Crystal record: BaMn2PBi (I4mm)

BaMn2PBi was derived from BaMn2PAs (I4mm) by replacing As by Bi.

Structure relaxed by PBEsol in the program VASP. Also run on that structure: the hybrid HSE06 (VASP).

Computing times, on virtual CPUs of a shared Intel Xeon server
Method | k-points | One run
PBEsol (VASP) | 10×10×10 | not given
rMS-RPBEl (VASP) | 10×10×10 | not given
r2SCAN (GPAW) | 10×10×10 | 24 min on 8 CPUs
HSE06 (VASP) | 8×8×8 | not given
PBEsol+DMFT (w2dynamics) | 10×10×10 | not given
One run is the wall time to compute the 5-atom cell from scratch, at fixed geometry with those k-points, plus any analysis of its bands, orbitals and charges, which differs between methods. HSE06 (VASP) takes its exact exchange from every second k-point along each axis. DMFT's k-points and times are for primitive cells, which can have fewer atoms, and one run covers its bands and all the iterations of its loop.

The formation energy's elemental references include antiferromagnetic fcc Mn and orthorhombic P. The anisotropy is the energy with the spins across an axis, as a mean over such directions, less that with them along it. Here that axis is the crystal's main axis of symmetry. It is the spin-orbit part alone, with no dipolar or shape energy, for a perfectly ordered crystal at 0 K, from the magnetic force theorem on a finer k-mesh than the one listed (in the first method, 17×17×17). In tests on 17 metals, PBEsol gave the measured sign for 16, but came within a factor of two for only 10. HSE06 tends to make a metal's bands too wide and its moments too large, so a GGA is often nearer to measurement. Bulk BaMn2PBi was computed with parallel spins. At its relaxed geometry under PBEsol, the lower of two antiparallel starts ends about 20 meV per magnetic atom lower, so the moment, gap and stability given are not the ground state's.

The crystal is tetragonal (I4mm). Its primitive cell in JSON:
{"lattice_angstrom": [[0.0, -3.8541, 0.0], [-3.8541, 0.0, 0.0], [1.927, -1.927, -7.1462]], "species": ["P", "Mn", "Mn", "Bi", "Ba"], "fractional": [[0.6435, 0.3565, 0.7131], [0.7268, 0.7732, 0.5463], [0.2268, 0.2732, 0.5463], [0.3551, 0.6449, 0.2898], [0.0204, 0.9796, 0.9593]]}

Formation energy (eV/atom): PBEsol gives −0.415
Spin moment per atom (μB): PBEsol gives 0.77, HSE06 gives 1.63
Volume per atom (Å³): PBEsol gives 21.23
Magnetocrystalline anisotropy (positive for an easy axis), in meV/atom: PBEsol gives 0.367

It has no band gap in PBEsol, and the states at the Fermi level are mainly Mn d. It has none in HSE06 either. In GPAW, PBEsol gives a magnetocrystalline anisotropy (positive for an easy axis) of 0.313 meV/atom. LDA in the program GPAW disagrees on the magnetocrystalline anisotropy (positive for an easy axis), giving 0.249 meV/atom. Dynamical mean-field theory (PBEsol+DMFT in w2dynamics; U = 6 eV and J = 0.76 eV on Mn d; a static U of 2 eV on P p) describes the paramagnet at 600 K. Such results depend on U and J, and some true Mott insulators stay metals. The paramagnet is a bad metal, in which d electrons of Mn scatter too strongly to form quasiparticles, so it has no mass enhancement. It has unscreened d moments of up to 2.5 μB.

At 0 K, the machine-learned potential MACE-MPA-0 finds no imaginary vibration in a supercell of 20 atoms.